Relaxed structures: FeCo2

Films of FeCo2 with (11-20) faces were cut to different thicknesses. Each has the bulk's composition, and bare surfaces. The in-plane lattice was held at the bulk's, and all atoms relaxed.

The (11-20) surface of FeCo2 (P-6m2), 7.3 Å film, spin-polarized, relaxed in PBEsol:
36
Lattice="4.2298 0 0 0 12.0165 0 0 0 19.1063" pbc="T T F"
Fe 0.831 2.065 6.33
Fe 0.831 9.952 6.33
Co 3.271 0 6.386
Co 3.525 4.036 6.526
Co 3.525 7.981 6.526
Co 0.673 6.008 6.56
Co 1.08 0 7.489
Fe 3.022 1.993 7.567
Co 1.381 4.024 7.614
Co 1.381 7.993 7.614
Fe 3.022 10.024 7.567
Co 2.816 6.008 7.682
Co 3.136 0 8.917
Fe 0.936 1.981 8.892
Co 3.508 4.018 8.936
Co 0.688 6.008 8.94
Co 3.508 7.999 8.936
Fe 0.936 10.036 8.892
Co 1.021 0 10.19
Fe 3.051 1.981 10.214
Co 1.393 4.018 10.171
Co 2.802 6.008 10.166
Co 1.393 7.999 10.171
Fe 3.051 10.036 10.214
Co 0.701 6.008 11.424
Fe 0.907 1.993 11.539
Co 3.496 4.024 11.492
Co 3.496 7.993 11.492
Fe 0.907 10.024 11.539
Co 3.195 0 11.618
Co 2.788 6.008 12.547
Co 1.41 4.036 12.58
Co 1.41 7.981 12.58
Co 1.156 0 12.72
Fe 2.946 2.065 12.776
Fe 2.946 9.952 12.776
